Monoclinic RuPtNi6Si8 from first principles

RuPtNi6Si8 was modelled from CoPtNi6Si8 (Pm; itself made from NiSi by substitution) by replacing Co by Ru.

The geometry is from PBEsol (420 eV cutoff) under symmetry constraints. Values from the machine-learned potential MACE-MPA-0 follow a separate relaxation.

Computing times, on virtual CPUs of a shared Intel Xeon (Granite Rapids) server
Method | k-points | One run
PBEsol | 6×9×3 | 5.2 min on 1 CPU
MACE-MPA-0 | n/a | under 1 s on 1 CPU
One run is the wall time to compute the 16-atom cell from scratch, at fixed geometry with those k-points, plus any analysis of its bands, orbitals and charges, which differs between methods.

The density of states is a broadened average over interpolated bands, and can be 20% or more from the value at the Fermi level itself. The properties listed below are for a state with no moment on Ni.

The crystal is monoclinic (Pm). Its primitive cell in extended XYZ format, in Å:
16
Lattice="5.3161 0 0.0047 0 3.223 0 0.0099 0 11.6332" pbc="T T T"
Si 4.325 1.611 3.43
Si 1.023 0 2.562
Si 1.713 1.611 5.373
Si 3.528 0 0.393
Si 4.365 1.611 9.178
Si 0.94 0 8.315
Si 1.711 1.611 11.114
Si 3.669 0 6.187
Ru 2.63 1.611 7.63
Ni 2.721 0 4.015
Ni 2.637 1.611 1.843
Ni 0.069 0 4.694
Ni 2.686 0 9.878
Ni 0.012 0 10.487
Ni 5.29 1.611 6.907
Pt 5.287 1.611 1.095

At 0 K, MACE-MPA-0 finds no imaginary vibration in a supercell of 64 atoms.

Property | Method and value
Formation energy (eV/atom) | PBEsol gives −0.607, MACE-MPA-0 gives −0.536
Volume per atom (Å³) | PBEsol gives 12.46, MACE-MPA-0 gives 12.77
Bulk modulus (GPa) | MACE-MPA-0 gives 167
Density of states within 0.4 eV of E_F (states/eV per atom) | PBEsol gives 0.31

It has no band gap in PBEsol, and the states at the Fermi level are mainly Ni d, Si p and Ru d. The tight-binding model GFN1-xTB disagrees on the volume per atom, giving 14.34 Å³.